AgAuLiPO4 (I-4)

AgAuLiPO4 was derived from Ag2CuPO4 (P1) by replacing Cu by Li, then replacing 50% of the Ag by Au in an ordered pattern.

VASP relaxed the cell in r2SCAN, with PBE PAW potentials (Li_sv, O, P, Ag, Au), a 520 eV cutoff, Gaussian smearing of 0.1 eV. That geometry also served for the hybrid HSE06 (VASP). A copy was also relaxed with PBEsol (VASP).

Computing times, on virtual CPUs of a shared Intel Xeon server
Method | k-points | One run
r2SCAN (VASP) | 8×8×8 | 4.2 min on 1 CPU
PBEsol (VASP) | 8×8×8 | 1.7 min on 1 CPU
r2SCAN+D4 (VASP) | 8×8×8 | 2.8 min on 2 CPUs
HSE06 (VASP) | 8×8×8 | 19 min on 16 CPUs
PBE0 (VASP) | 5×5×5 | 4.8 min on 16 CPUs
RPA@r2SCAN (VASP) | n/a | 64 min on 16 CPUs
One run is the wall time to compute the 8-atom cell from scratch, at fixed geometry with those k-points, plus any analysis of its bands, orbitals and charges, which differs between methods. HSE06 (VASP) takes its exact exchange from every second k-point along each axis. The RPA's time for a cell covers about twenty starts of its program, on the primitive cell and several k-meshes, which count as one run.

A machine-learned potential finds that this structure, once disturbed, distorts and gains at least 39 meV per atom. The formation energy's elemental references include orthorhombic P.

The crystal is tetragonal (I-4). Its primitive cell in JSON:
{"lattice_angstrom": [[2.2438, -1.2449, -4.1929], [2.2315, 4.3788, -0.1059], [5.3554, 0.0295, -0.0244]], "species": ["O", "O", "O", "O", "P", "Li", "Au", "Ag"], "fractional": [[0.0362, 0.5074, 0.29], [0.464, 0.3717, 0.7278], [0.5996, 0.2373, 0.29], [0.734, 0.9351, 0.7278], [0.7084, 0.2629, 0.5089], [0.4584, 0.5129, 0.0089], [0.9584, 0.0129, 0.0089], [0.2084, 0.7629, 0.5089]]}

At 0 K, PBEsol finds it unstable, with imaginary vibration at the zone centre (down to 69i cm⁻¹). The RPA's numerical error is about 5 meV per atom in a crystal with a clear gap and 15 in one without, or at times three times that, so it doesn't resolve smaller differences. In RPA@r2SCAN (VASP), at the r2SCAN geometry, this crystal's formation energy from the elements is −1.473 eV/atom.

Method | Band gap (eV) | Formation energy (eV/atom) | Volume per atom (Å³) | Harmonic-mean electron mass (m_e)
r2SCAN | 0.58 | −1.533 | 12.31 | 0.511
HSE06 | 1.74 | n/a | n/a | n/a
PBEsol | 0.19 | −1.378 | 12.19 | n/a

In r2SCAN the gap is indirect; the valence edge is mainly Au d and O p. PBE0 typically makes a semiconductor's gap 0.5 eV too wide. The hybrid PBE0 in the program VASP disagrees on the band gap, giving 2.47 eV.